Crystal record: HfV2Si3C6 (P31m)

This crystal was modelled from HfSiC2 (P3m1; itself made from SiC by substitution) by replacing 66.7% of the Hf by Ti in an ordered pattern, then replacing Ti by V.

Structure relaxed by PBE in the program VASP. Relaxed separately: the machine-learned potential MACE-MPA-0.

Computing times, on virtual CPUs of a shared server
Method | k-points | One run
PBE (VASP) | 7×7×7 | 3.4 min on 1 CPU
SCAN (VASP) | 7×7×7 | 7.1 min on 1 CPU
MACE-MPA-0 | n/a | under 1 s on 1 CPU
One run is the wall time to compute the 12-atom cell from scratch, at fixed geometry with those k-points, plus any analysis of its bands, orbitals and charges, which differs between methods.

The density of states is a broadened average over interpolated bands, and can be 20% or more from the value at the Fermi level itself. The formation energy's elemental references include diamond-cubic C.

Trigonal, P31m (No. 157), with a = 5.529 Å, c = 5.306 Å
C 2b (1/3, 2/3, 0.113), 1a (0, 0, 0.080), 3c (0, 0.3692, 0.642)
Si 3c (0, 0.3413, 0.003)
V 2b (1/3, 2/3, 0.498)
Hf 1a (0, 0, 0.513)

Property | Method and value
Formation energy (eV/atom) | PBE gives 0.001, MACE-MPA-0 gives −0.101
Volume per atom (Å³) | PBE gives 11.71, MACE-MPA-0 gives 11.59
Bulk modulus (GPa) | MACE-MPA-0 gives 190
Density of states within 0.4 eV of E_F (states/eV per atom) | PBE gives 0.44

It has no band gap in PBE, and the states at the Fermi level are mainly V d.

At 0 K, MACE-MPA-0 finds no imaginary vibration in a supercell of 24 atoms.